Relaxed structures: Mg3ZnO4

In Mg3ZnO4, one Zn atom in 4 was replaced by Cu or Ga. All runs used one cell of 32 atoms, in which the atoms and the lattice relaxed.

Mg3ZnO4 (P-43m), relaxed in LDA+U (SIESTA):
{"group": "P-43m", "cell": {"a": 4.54}, "sites": [["Mg", "3c", 0, 0.5, 0.5], ["O", "4e", 0.2504, 0.2504, 0.7496], ["Zn", "1a", 0, 0, 0]]}

Cu substituting for Zn in Mg3ZnO4 (P-43m), 1 in 4, spin-polarized, relaxed in r2SCAN (VASP):
{"group": "I-43m", "cell": {"a": 9.109}, "sites": [["Cu", "2a", 0, 0, 0], ["Mg", "24g", 0.0006, 0.2499, 0.2499], ["O", "8c", 0.1265, 0.1265, 0.8735], ["O", "24g", 0.1258, 0.3737, 0.6263], ["Zn", "6b", 0, 0, 0.5]]}

Cu substituting for Zn in Mg3ZnO4 (P-43m), 1 in 4, spin-polarized, relaxed in PBEsol (VASP):
{"group": "I-43m", "cell": {"a": 9.125}, "sites": [["Cu", "2a", 0, 0, 0], ["Mg", "24g", 0.0007, 0.2498, 0.2498], ["O", "8c", 0.126, 0.126, 0.874], ["O", "24g", 0.1255, 0.3739, 0.6261], ["Zn", "6b", 0, 0, 0.5]]}

Cu substituting for Zn in Mg3ZnO4 (P-43m), 1 in 4, spin-polarized, relaxed in LDA+U (SIESTA):
{"group": "I-43m", "cell": {"a": 9.081}, "sites": [["Cu", "2a", 0, 0, 0], ["Mg", "24g", 0.0007, 0.2499, 0.2499], ["O", "8c", 0.1259, 0.1259, 0.8741], ["O", "24g", 0.1248, 0.3746, 0.6254], ["Zn", "6b", 0, 0, 0.5]]}

Ga substituting for Zn in Mg3ZnO4 (P-43m), 1 in 4, relaxed in r2SCAN (VASP):
{"group": "I-43m", "cell": {"a": 9.143}, "sites": [["Ga", "2a", 0, 0, 0], ["Mg", "24g", 0.0011, 0.2511, 0.2511], ["O", "8c", 0.1202, 0.1202, 0.8798], ["O", "24g", 0.1268, 0.1268, 0.3731], ["Zn", "6b", 0, 0, 0.5]]}

Ga substituting for Zn in Mg3ZnO4 (P-43m), 1 in 4, relaxed in PBEsol (VASP):
{"group": "I-43m", "cell": {"a": 9.159}, "sites": [["Ga", "2a", 0, 0, 0], ["Mg", "24g", 0.001, 0.2511, 0.2511], ["O", "8c", 0.1198, 0.1198, 0.8802], ["O", "24g", 0.1265, 0.1265, 0.3733], ["Zn", "6b", 0, 0, 0.5]]}

Ga substituting for Zn in Mg3ZnO4 (P-43m), 1 in 4, relaxed in LDA+U (SIESTA):
{"group": "I-43m", "cell": {"a": 9.116}, "sites": [["Ga", "2a", 0, 0, 0], ["Mg", "24g", 0.0009, 0.2513, 0.2513], ["O", "8c", 0.1203, 0.1203, 0.8797], ["O", "24g", 0.1255, 0.1255, 0.374], ["Zn", "6b", 0, 0, 0.5]]}
